Relaxed structures: ZnO

Biaxial strain was applied to ZnO in the (0001) plane. Positive strain is tensile. The atoms and the rest of the lattice relaxed, so that the only stress is the imposed one.

ZnO (P63mc), -0.75% biaxial strain in the (0001) plane, relaxed in PBE (VASP):
{"group": "P6_3mc", "cell": {"a": 3.262, "c": 5.343}, "sites": [["O", "2b", "1/3", "2/3", 0.3752], ["Zn", "2b", "1/3", "2/3", 0.9998]]}

ZnO (P63mc), +0.75% biaxial strain in the (0001) plane, relaxed in PBE (VASP):
{"group": "P6_3mc", "cell": {"a": 3.312, "c": 5.268}, "sites": [["O", "2b", "1/3", "2/3", 0.3788], ["Zn", "2b", "1/3", "2/3", 0.9962]]}

ZnO (P63mc), +1.5% biaxial strain in the (0001) plane, relaxed in PBE (VASP):
{"group": "P6_3mc", "cell": {"a": 3.336, "c": 5.231}, "sites": [["O", "2b", "1/3", "2/3", 0.3806], ["Zn", "2b", "1/3", "2/3", 0.9944]]}

ZnO (P63mc), +1.5% biaxial strain in the (0001) plane, other dimensions held, relaxed in PBE (VASP):
{"group": "P6_3mc", "cell": {"a": 3.336, "c": 5.305}, "sites": [["O", "2b", "1/3", "2/3", 0.3788], ["Zn", "2b", "1/3", "2/3", 0.9962]]}
